Relaxed structures from a DFT study of As on O's site in Y3Al5O12 (Ia-3d)

They can include metastable forms and reference structures, such as a clean host or a free molecule. Learned potentials proposed many of the starting structures, and made any amorphous part.

A periodic cell (Al20AsO47Y12, charge +4, net moment 1 μB), relaxed in DD-RSH-CAM:
80
Lattice="6.0052 6.0052 -6.0052 6.0052 6.0052 6.0052 6.0052 -6.0052 -6.0052" pbc="T T T"
O 11.658 0.587 -10.254
Al 10.47 0.024 -9.094
Al 9.02 -2.832 -9.009
O 13.195 2.419 -8.673
O 9.371 1.233 -8.415
Al 12.006 3.004 -7.521
O 8.475 3.594 -7.21
O 7.801 -0.328 -6.614
O 6.566 -4.239 -6.366
O 12.573 4.253 -6.402
Al 11.905 -0.052 -6.277
O 11.502 1.774 -6.306
Al 8.998 -1.466 -6.021
Y 8.957 1.503 -5.978
Y 14.959 4.535 -6.033
Al 9.243 4.516 -5.859
O 7.862 5.625 -5.8
O 6.576 1.802 -5.664
O 10.253 -0.323 -5.438
O 13.76 6.404 -5.403
O 8.399 -2.586 -4.804
O 9.665 3.322 -4.753
O 14.338 2.535 -4.747
Y 6.006 -2.982 -4.537
Al 5.968 3.007 -4.515
Y 11.953 3.207 -4.499
O 11.591 5.445 -4.262
O 6.365 -0.588 -4.236
O 15.318 4.845 -3.656
O 9.314 7.192 -3.651
O 8.647 1.198 -3.637
O 4.728 2.412 -3.358
O 7.213 3.602 -3.418
O 13.206 8.468 -3.311
Y 4.606 0.024 -3.054
Al 8.949 -2.971 -3.027
Al 7.511 0.007 -3.033
Y 10.467 -0.041 -2.978
Al 8.991 2.95 -3.015
Y 7.48 6.016 -2.997
Al 10.479 6.021 -3.028
Y 13.471 6.074 -3.009
Al 15.032 8.932 -3.043
O 4.758 -2.41 -2.657
O 10.85 2.325 -2.69
O 13.224 3.608 -2.663
O 9.369 4.775 -2.47
O 8.637 -1.189 -2.409
O 2.438 1.008 -2.385
O 5.575 5.37 -1.906
O 6.379 0.636 -1.836
O 11.597 6.601 -1.813
Al 1.885 -0.736 -1.656
Y 6.021 2.992 -1.528
Al 12.031 2.957 -1.527
Y 11.799 8.922 -1.493
O 8.399 2.634 -1.257
O 3.55 3.368 -1.231
O 9.531 8.647 -1.224
O 4.238 -0.305 -0.656
O 7.765 6.346 -0.701
O 10.134 0.384 -0.586
O 11.424 4.205 -0.42
Y 9.104 4.492 -0.204
Al 8.98 7.481 -0.054
Al 11.844 0.025 0.005
Al 6.033 0.072 -0.042
Al 8.947 1.531 -0.002
Al 12.018 5.993 -0.03
Y 3.065 1.595 0.095
O 5.434 1.852 0.353
O 6.578 4.323 0.382
O 11.327 10.213 0.388
O 10.201 6.352 0.558
O 9.528 2.713 1.185
Al 6.015 3.066 1.51
As 7.69 6.461 2.105
O 4.737 3.583 2.607
O 8.473 4.882 2.635
O 6.193 5.304 4.266

A periodic cell (Al20AsO47Y12, charge +3), relaxed in DD-RSH-CAM:
80
Lattice="6.0052 6.0052 -6.0052 6.0052 6.0052 6.0052 6.0052 -6.0052 -6.0052" pbc="T T T"
O 11.655 0.595 -10.242
Al 10.471 0.044 -9.073
O 13.194 2.43 -8.684
O 9.373 1.257 -8.407
Al 12.005 3.012 -7.528
O 8.467 3.583 -7.179
O 7.81 -0.327 -6.616
O 6.56 -4.246 -6.358
O 12.564 4.261 -6.416
Al 11.917 -0.043 -6.265
O 11.499 1.783 -6.318
Al 9.004 -1.47 -6.027
Y 8.956 1.514 -5.978
Y 14.949 4.529 -6.049
Al 17.834 6.018 -5.982
Al 9.238 4.516 -5.855
O 7.851 5.616 -5.787
O 6.598 1.808 -5.661
O 10.254 -0.326 -5.446
O 13.75 6.413 -5.417
O 8.405 -2.594 -4.814
O 14.345 2.684 -4.776
O 9.673 3.325 -4.747
Y 6.001 -2.973 -4.538
Al 5.969 3 -4.511
Y 11.984 3.189 -4.501
O 11.604 5.438 -4.261
O 6.37 -0.592 -4.237
O 9.318 7.188 -3.663
O 8.656 1.195 -3.633
O 15.32 4.879 -3.634
O 4.717 2.406 -3.366
O 7.212 3.595 -3.413
O 13.194 8.45 -3.309
Y 4.558 0.038 -3.088
Al 8.954 -2.978 -3.023
Al 7.515 0.002 -3.033
Y 10.517 -0.03 -2.992
Al 9.003 2.949 -3.013
Al 15.015 3.196 -3.03
Y 7.484 6.027 -2.993
Al 10.486 6.02 -3.034
Y 13.476 6.092 -3.023
Al 15.019 8.959 -3.038
O 4.76 -2.407 -2.659
O 10.845 2.337 -2.684
O 13.227 3.61 -2.648
O 9.373 4.778 -2.471
O 8.65 -1.192 -2.415
O 2.436 0.953 -2.341
O 6.364 0.639 -1.852
O 5.573 5.372 -1.896
O 11.619 6.596 -1.832
Al 1.846 -0.735 -1.665
Al 12.036 2.946 -1.526
Y 6.018 2.992 -1.53
Y 11.773 8.907 -1.477
O 8.399 2.646 -1.257
O 3.552 3.37 -1.244
O 9.518 8.617 -1.21
O 7.755 6.359 -0.752
O 4.247 -0.308 -0.63
O 10.135 0.398 -0.576
O 11.432 4.194 -0.425
Y 9.104 4.518 -0.201
Al 6.02 0.068 -0.052
Al 8.944 1.54 -0.003
Al 12.032 5.989 -0.042
Al 8.955 7.465 0.035
Y 3.045 1.583 0.062
O 5.431 1.86 0.346
O 6.598 4.318 0.378
O 11.304 10.205 0.42
O 10.282 6.359 0.491
O 9.523 2.72 1.184
Al 6.018 3.064 1.51
As 7.724 6.392 2.052
O 4.739 3.575 2.607
O 8.462 4.797 2.69
O 6.151 5.254 4.325

A periodic cell (Al20AsO47Y12, charge +2, net moment 1 μB), relaxed in DD-RSH-CAM:
80
Lattice="6.0052 6.0052 -6.0052 6.0052 6.0052 6.0052 6.0052 -6.0052 -6.0052" pbc="T T T"
O 11.623 0.59 -10.257
Al 10.461 -0.024 -9.105
Al 9.056 2.962 -9.021
O 13.245 2.41 -8.662
O 9.351 1.181 -8.465
Al 12.041 3.013 -7.538
O 8.407 3.406 -7.224
O 7.811 -0.354 -6.612
O 11.313 1.834 -6.462
O 6.574 -4.245 -6.401
O 12.65 4.213 -6.365
Al 11.874 0.003 -6.276
Al 9.01 -1.472 -5.98
Y 8.958 1.514 -6.014
Al 8.984 4.513 -5.991
Y 15.001 4.516 -5.996
Al 17.984 6.009 -5.989
O 6.583 1.79 -5.639
O 10.245 -0.314 -5.411
O 7.794 5.667 -5.442
O 13.796 6.368 -5.411
O 8.43 -2.615 -4.787
O 9.488 3.376 -4.77
Y 11.658 3.345 -4.552
Y 6.02 -3.012 -4.542
Al 5.983 2.998 -4.505
O 6.399 -0.597 -4.238
O 11.623 5.514 -4.198
O 8.637 1.198 -3.587
O 15.324 4.731 -3.647
O 9.367 7.234 -3.567
O 4.756 2.417 -3.375
O 7.189 3.583 -3.361
O 13.215 8.443 -3.375
Y 7.503 5.987 -3.078
Al 8.995 -2.988 -3.013
Y 4.582 -0.022 -3.043
Al 7.504 -0.003 -3.014
Al 8.945 2.982 -2.969
Al 10.488 6.042 -2.959
Y 13.492 6.025 -3.002
Y 10.45 -0.013 -2.942
Al 3.025 3 -2.87
O 4.845 -2.426 -2.676
O 13.207 3.537 -2.708
O 10.748 2.396 -2.649
O 8.649 -1.193 -2.4
O 9.371 4.79 -2.423
O 2.82 1.148 -2.154
O 5.592 5.382 -1.908
O 6.374 0.594 -1.803
O 11.641 6.613 -1.777
Y 5.998 2.998 -1.514
Al 12.008 2.96 -1.538
Y 11.997 8.984 -1.5
O 8.378 2.634 -1.2
O 3.612 3.414 -1.177
O 9.6 8.68 -1.187
O 7.787 6.359 -0.699
O 10.173 0.335 -0.609
O 4.267 -0.433 -0.512
O 11.447 4.193 -0.402
Al 9.084 7.414 -0.144
Al 6.029 0.056 -0.022
Al 8.989 1.497 -0.003
Y 9.008 4.467 0.001
Al 12.028 5.975 -0.02
Y 3.084 1.518 0.082
O 6.549 4.292 0.348
O 5.432 1.829 0.354
O 11.392 10.217 0.378
O 10.23 6.31 0.545
O 9.603 2.626 1.186
O 8.319 8.26 1.264
Al 6.006 3.052 1.501
As 7.037 7.036 1.719
O 8.76 4.723 2.512
O 4.782 3.623 2.641
Al 7.791 5.776 3.484
O 6.321 5.352 4.255

A periodic cell (Al20AsO47Y12, charge +1), relaxed in DD-RSH-CAM:
80
Lattice="6.0052 6.0052 -6.0052 6.0052 6.0052 6.0052 6.0052 -6.0052 -6.0052" pbc="T T T"
Al 11.987 -0.004 -11.986
O 11.624 0.589 -10.254
Al 10.468 -0.033 -9.095
Al 9.052 2.964 -9.007
O 13.248 2.444 -8.67
O 9.354 1.175 -8.472
Al 12.042 3.026 -7.535
O 8.415 3.361 -7.206
O 7.818 -0.35 -6.6
O 11.312 1.847 -6.481
O 6.576 -4.24 -6.398
O 12.653 4.224 -6.364
Al 11.954 0 -6.254
Al 9.026 -1.474 -5.983
Al 6.015 -0.024 -6.015
Y 8.999 1.502 -6.014
Al 8.988 4.502 -6.002
Y 15.006 4.521 -6.006
O 6.573 1.782 -5.636
O 10.263 -0.33 -5.416
O 7.803 5.66 -5.443
O 13.801 6.375 -5.415
O 8.438 -2.616 -4.793
O 9.504 3.373 -4.775
O 14.254 2.262 -4.742
Y 6.019 -3.005 -4.533
Al 5.975 2.988 -4.507
Y 11.687 3.325 -4.531
As 12.914 0.987 -4.304
O 6.399 -0.591 -4.23
O 11.633 5.523 -4.195
O 15.33 4.728 -3.659
O 8.648 1.203 -3.593
O 9.372 7.241 -3.573
O 4.742 2.407 -3.389
O 7.185 3.574 -3.368
O 13.215 8.431 -3.368
Y 7.506 5.981 -3.072
Al 9.004 -2.977 -3.011
Y 4.57 -0.028 -3.032
Al 7.518 0 -3.013
Al 8.95 2.994 -2.966
Al 10.488 6.045 -2.962
Y 13.501 6.011 -2.99
Y 10.482 0.039 -2.93
Al 2.997 2.985 -2.889
O 4.846 -2.422 -2.678
O 13.205 3.599 -2.673
O 10.709 2.446 -2.601
O 9.38 4.783 -2.455
O 8.67 -1.182 -2.401
O 2.815 1.161 -2.165
O 5.594 5.376 -1.896
O 6.378 0.592 -1.805
O 11.641 6.607 -1.772
Y 5.991 2.989 -1.517
Al 12.005 2.974 -1.532
Y 12 8.987 -1.493
O 8.369 2.637 -1.201
O 3.607 3.409 -1.188
O 9.591 8.676 -1.172
O 7.843 6.334 -0.857
O 10.184 0.349 -0.601
O 4.265 -0.434 -0.52
O 11.45 4.202 -0.383
Al 9.028 7.409 -0.131
Al 6.031 0.045 -0.019
Al 8.991 1.509 -0.004
Y 8.973 4.48 -0.001
Y 3.088 1.516 0.07
O 6.582 4.223 0.308
O 5.423 1.813 0.355
O 11.387 10.215 0.391
O 10.202 6.313 0.56
O 9.598 2.64 1.189
Al 6.015 3.035 1.496
O 4.797 3.614 2.641
O 8.751 4.722 2.562
Al 7.744 5.827 3.448
O 6.33 5.326 4.291

A periodic cell (Al20AsO47Y12, net moment 1 μB), relaxed in DD-RSH-CAM:
80
Lattice="6.0052 6.0052 -6.0052 6.0052 6.0052 6.0052 6.0052 -6.0052 -6.0052" pbc="T T T"
O 11.638 0.612 -10.241
Al 10.481 0.001 -9.077
Al 9.049 2.97 -9.003
O 13.243 2.434 -8.674
O 9.355 1.199 -8.458
Al 12.035 3.02 -7.539
O 8.427 3.363 -7.199
O 7.786 -0.352 -6.621
O 11.306 1.835 -6.498
O 6.586 -4.239 -6.399
O 12.623 4.227 -6.375
Al 11.919 -0.035 -6.251
Al 8.985 -1.499 -6.037
Y 9.009 1.49 -6.007
Al 8.996 4.498 -5.988
Y 15.005 4.478 -5.974
Al 5.989 5.99 -5.958
O 6.579 1.782 -5.637
O 10.21 -0.367 -5.506
O 7.811 5.654 -5.411
O 13.797 6.371 -5.415
O 8.421 -2.626 -4.812
O 14.525 2.593 -4.793
O 9.535 3.369 -4.77
Y 6.019 -3.003 -4.536
Al 5.99 2.98 -4.495
Y 11.752 3.288 -4.524
As 12.695 0.841 -4.255
O 6.397 -0.588 -4.233
O 11.633 5.515 -4.197
O 8.653 1.194 -3.589
O 15.348 4.792 -3.619
O 9.377 7.241 -3.594
O 4.793 2.384 -3.358
O 7.207 3.571 -3.368
O 13.208 8.438 -3.365
Al 9.009 -2.985 -3.014
Y 4.557 -0.017 -3.035
Al 7.517 -0.009 -3.014
Al 2.998 2.99 -2.993
Al 8.968 2.997 -2.966
Y 7.52 6.004 -3.045
Al 10.489 6.047 -2.969
Y 13.504 6.013 -2.99
Y 10.474 0.017 -2.873
O 4.847 -2.418 -2.684
O 13.197 3.618 -2.675
O 10.706 2.469 -2.58
O 8.644 -1.206 -2.403
O 9.373 4.799 -2.442
O 2.791 1.137 -2.202
O 5.615 5.374 -1.906
O 6.379 0.583 -1.803
O 11.636 6.606 -1.776
Y 5.999 2.965 -1.523
Al 12.01 2.982 -1.53
Y 11.979 8.983 -1.486
O 8.379 2.63 -1.202
O 3.58 3.381 -1.229
O 9.611 8.654 -1.224
O 7.847 6.365 -0.809
O 10.202 0.351 -0.581
O 4.253 -0.423 -0.528
O 11.443 4.204 -0.376
Al 9.015 7.476 -0.056
Al 6.024 0.036 -0.016
Y 3.069 1.512 0.035
Al 8.994 1.502 0
Y 8.966 4.501 -0.004
Al 12.008 5.986 -0.012
O 6.59 4.188 0.273
O 5.416 1.806 0.355
O 11.385 10.207 0.424
O 10.2 6.326 0.573
O 9.594 2.638 1.191
Al 6.011 3.039 1.488
O 8.748 4.717 2.545
O 4.795 3.623 2.627
Al 7.712 5.804 3.427
O 6.353 5.287 4.361

A periodic cell (Al20AsO47Y12, charge -1), relaxed in DD-RSH-CAM:
80
Lattice="6.0052 6.0052 -6.0052 6.0052 6.0052 6.0052 6.0052 -6.0052 -6.0052" pbc="T T T"
O 11.643 0.623 -10.235
Al 10.49 0.029 -9.056
Al 9.041 2.976 -8.991
O 13.232 2.433 -8.68
O 9.35 1.218 -8.45
Al 12.027 3.012 -7.539
O 8.422 3.35 -7.188
O 7.757 -0.352 -6.631
O 11.272 1.826 -6.523
O 6.591 -4.232 -6.397
O 12.623 4.212 -6.376
Al 11.869 -0.055 -6.227
Al 8.944 -1.515 -6.056
Y 9.001 1.486 -6.001
Al 8.996 4.493 -5.988
Y 15.028 4.494 -6
Al 5.997 5.992 -5.96
O 6.562 1.781 -5.634
O 10.157 -0.392 -5.542
O 7.815 5.651 -5.406
O 13.801 6.379 -5.423
O 8.401 -2.636 -4.819
O 14.711 2.743 -4.794
O 9.544 3.361 -4.775
Y 6.016 -3.002 -4.536
Al 5.983 2.981 -4.488
Y 11.78 3.248 -4.522
As 12.71 0.83 -4.311
O 6.394 -0.585 -4.233
O 11.642 5.51 -4.196
O 8.655 1.194 -3.591
O 15.357 4.838 -3.575
O 9.376 7.235 -3.605
O 7.213 3.568 -3.371
O 13.199 8.434 -3.36
O 4.824 2.374 -3.324
Al 9.003 -2.997 -3.001
Y 4.544 -0.017 -3.025
Al 7.526 -0.016 -3.015
Al 3.018 3.016 -3.006
Al 8.981 2.999 -2.971
Y 7.526 5.999 -3.037
Al 10.489 6.043 -2.974
Y 13.505 6.014 -2.994
Y 10.525 0.024 -2.913
O 4.846 -2.414 -2.686
O 13.204 3.625 -2.669
O 10.715 2.473 -2.577
O 9.382 4.788 -2.46
O 8.646 -1.217 -2.413
O 2.794 1.128 -2.19
O 5.614 5.37 -1.898
O 6.389 0.569 -1.797
O 11.627 6.608 -1.777
Y 6.019 2.949 -1.52
Al 12.014 2.987 -1.529
Y 11.962 8.98 -1.482
O 8.386 2.635 -1.204
O 3.572 3.371 -1.23
O 9.588 8.633 -1.225
O 7.871 6.353 -0.865
O 10.222 0.373 -0.579
O 4.258 -0.433 -0.525
O 11.438 4.205 -0.373
Al 6.026 0.02 -0.01
Y 3.064 1.502 0.027
Al 9.004 1.51 -0.002
Y 8.933 4.528 0.015
Al 11.985 5.992 -0.012
Al 8.946 7.488 0.017
O 6.586 4.158 0.265
O 5.413 1.793 0.355
O 11.392 10.214 0.431
O 10.185 6.329 0.593
O 9.587 2.644 1.197
Al 6.003 3.03 1.491
O 4.787 3.603 2.628
O 8.745 4.708 2.562
Al 7.68 5.831 3.378
O 6.367 5.281 4.377

A periodic cell (Al20AsO47Y12, charge +5), relaxed in r2SCAN:
80
Lattice="6.0052 6.0052 -6.0052 6.0052 6.0052 6.0052 6.0052 -6.0052 -6.0052" pbc="T T T"
O 11.651 0.581 -10.265
Al 10.475 -0.027 -9.108
Al 9.079 2.836 -9.023
Al 9.061 -2.848 -8.913
O 13.199 2.383 -8.648
O 9.385 1.173 -8.386
Al 12.007 2.997 -7.513
O 8.482 3.643 -7.333
O 7.795 -0.356 -6.643
O 6.575 -4.236 -6.368
O 12.625 4.23 -6.383
Al 11.894 -0.066 -6.257
O 11.46 1.771 -6.299
Y 14.988 4.57 -6.061
Al 8.996 -1.466 -5.989
Y 8.952 1.485 -5.978
Al 9.22 4.519 -5.894
O 7.835 5.618 -5.811
O 6.614 1.81 -5.671
O 10.249 -0.322 -5.396
O 13.766 6.401 -5.378
O 8.377 -2.585 -4.781
O 9.62 3.332 -4.763
Y 6.015 -2.987 -4.536
Al 5.98 3.019 -4.527
Y 11.861 3.224 -4.511
O 11.564 5.433 -4.269
O 6.386 -0.597 -4.245
O 15.318 4.777 -3.696
O 8.633 1.212 -3.647
O 9.307 7.199 -3.635
O 4.727 2.404 -3.369
O 7.214 3.626 -3.417
O 13.255 8.488 -3.328
Y 4.622 0.049 -3.095
Al 8.947 -2.982 -3.019
Al 7.518 0.005 -3.028
Y 10.444 -0.048 -3.012
Al 8.971 2.962 -2.994
Y 7.473 5.993 -3.008
Al 10.468 6.019 -3.012
Y 13.461 6.046 -3.022
O 4.751 -2.393 -2.654
O 10.82 2.325 -2.687
O 13.233 3.557 -2.7
O 8.633 -1.202 -2.393
O 9.362 4.775 -2.428
O 2.426 1.103 -2.277
O 5.575 5.343 -1.897
O 6.39 0.636 -1.827
O 11.605 6.625 -1.818
Al 1.92 -0.673 -1.729
Y 6.033 2.986 -1.512
Al 12.014 2.959 -1.525
Y 11.854 8.946 -1.509
O 8.377 2.635 -1.235
O 3.597 3.385 -1.189
O 9.545 8.666 -1.207
O 4.24 -0.313 -0.685
O 10.144 0.389 -0.614
O 7.741 6.342 -0.6
O 11.414 4.208 -0.427
Y 9.054 4.477 -0.11
Al 9.054 7.42 -0.132
Al 11.875 0.039 -0.017
Al 6.032 0.067 -0.046
Al 8.955 1.529 0.006
Al 12.025 5.981 -0.044
Y 3.067 1.593 0.117
O 5.428 1.824 0.371
O 6.563 4.307 0.378
O 11.343 10.232 0.355
O 10.247 6.341 0.549
O 9.559 2.692 1.216
O 8.344 8.17 1.374
Al 6.018 3.055 1.512
As 7.514 6.752 2.209
O 8.439 5.196 2.369
O 4.732 3.575 2.611
O 6.22 5.36 4.175
